Relaxed structures: Sc3Ru2Al

In Sc3Ru2Al, a fraction x of the Sc atoms was replaced by Lu. Every composition used one cell of 12 atoms with 6 of these sites, and the atoms and the lattice relaxed.

Sc3Ru2Al (P4/mmm), relaxed in PBEsol (GPAW):
{"group": "P4/mmm", "cell": {"a": 3.238, "c": 9.697}, "sites": [["Al", "1d", 0.5, 0.5, 0.5], ["Ru", "2h", 0.5, 0.5, 0.1662], ["Sc", "1a", 0, 0, 0], ["Sc", "2g", 0, 0, 0.3132]]}

LuSc5Ru4Al2 (I4/mmm), relaxed in PBEsol (GPAW):
{"group": "I4/mmm", "cell": {"a": 4.616, "c": 19.442}, "sites": [["Al", "4d", 0, 0.5, 0.25], ["Lu", "2a", 0, 0, 0], ["Ru", "8g", 0, 0.5, 0.086], ["Sc", "2b", 0, 0, 0.5], ["Sc", "4e", 0, 0, 0.1588], ["Sc", "4e", 0, 0, 0.3425]]}

Lu3Sc3Ru4Al2 (I4/mmm), relaxed in PBEsol (GPAW):
{"group": "I4/mmm", "cell": {"a": 4.658, "c": 19.86}, "sites": [["Al", "4d", 0, 0.5, 0.25], ["Lu", "2b", 0, 0, 0.5], ["Lu", "4e", 0, 0, 0.1579], ["Ru", "8g", 0, 0.5, 0.0829], ["Sc", "2a", 0, 0, 0], ["Sc", "4e", 0, 0, 0.3441]]}

Lu5ScRu4Al2 (I4/mmm), relaxed in PBEsol (GPAW):
{"group": "I4/mmm", "cell": {"a": 4.704, "c": 20.225}, "sites": [["Al", "4d", 0, 0.5, 0.25], ["Lu", "2a", 0, 0, 0], ["Lu", "4e", 0, 0, 0.1567], ["Lu", "4e", 0, 0, 0.3449], ["Ru", "8g", 0, 0.5, 0.0803], ["Sc", "2b", 0, 0, 0.5]]}

Lu3Ru2Al (P4/mmm), relaxed in PBEsol (GPAW):
{"group": "P4/mmm", "cell": {"a": 3.352, "c": 10.121}, "sites": [["Al", "1d", 0.5, 0.5, 0.5], ["Lu", "1a", 0, 0, 0], ["Lu", "2g", 0, 0, 0.3147], ["Ru", "2h", 0.5, 0.5, 0.1661]]}
